Crystal record: TiNbMo2O6 (R3)

TiNbMo2O6 was modelled from TiVMo2O6 (R3) by replacing V by Nb.

Method
We optimised the atoms and lattice with plane-wave r2SCAN in VASP, keeping the symmetry. For comparison we relaxed it with PBEsol (VASP) and the machine-learned potential PET-OMat-S.

Computing times, on virtual CPUs of a shared Intel Xeon server
Method | k-points | One run
r2SCAN (VASP) | 8×8×8 | not given
r2SCAN (GPAW) | 8×8×8 | 16 min on 8 CPUs
PBEsol (VASP) | 8×8×8 | not given
r2SCAN-L (VASP) | 8×8×8 | not given
HSE06 (VASP) | 4×4×4 | not given
PET-OMat-S | n/a | under 1 s on 1 CPU
One run is the wall time to compute the 10-atom cell from scratch, at fixed geometry with those k-points, plus any analysis of its bands, orbitals and charges, which differs between methods.

r2SCAN tends to overstate a metal's moments. r2SCAN often misses the gap of magnetic compounds like this one. The density of states is a broadened average over interpolated bands, and can be 20% or more from the value at the Fermi level itself. The spins were started parallel, and another order may lie lower.

Structure
The crystal is trigonal (R3). Its primitive cell in extended XYZ format, in Å:
10
Lattice="-5.1306 -1.4433 2.4999 -5.1306 2.8866 0 -5.1306 -1.4433 -2.4999" pbc="T T T"
O -9.298 0.059 -1.676
O -9.298 1.422 0.889
O -9.298 -1.481 0.787
O -6.61 1.496 -0.782
O -6.61 -0.07 1.687
O -6.61 -1.426 -0.905
Ti -0.138 0 0
Nb -7.87 0 0
Mo -10.602 0 0
Mo -2.919 0 0

Properties
Property | Method and value
Formation energy (eV/atom) | r2SCAN gives −2.316
Spin moment per atom (μB) | r2SCAN gives 0.30, PBEsol gives 0.07
Volume per atom (Å³) | r2SCAN gives 11.11, PET-OMat-S gives 11.79
Bulk modulus (GPa) | PET-OMat-S gives 192
Density of states at E_F (states/eV per atom) | r2SCAN gives 0.20, PBEsol gives 0.67

It has no band gap in r2SCAN, and the states at the Fermi level are mainly Ti d and Mo d. PBEsol+DMFT in the program w2dynamics has no result, as it moved more charge than its fixed density allows.

Stability
At 0 K, PET-OMat-S finds no imaginary vibration in a supercell of 80 atoms.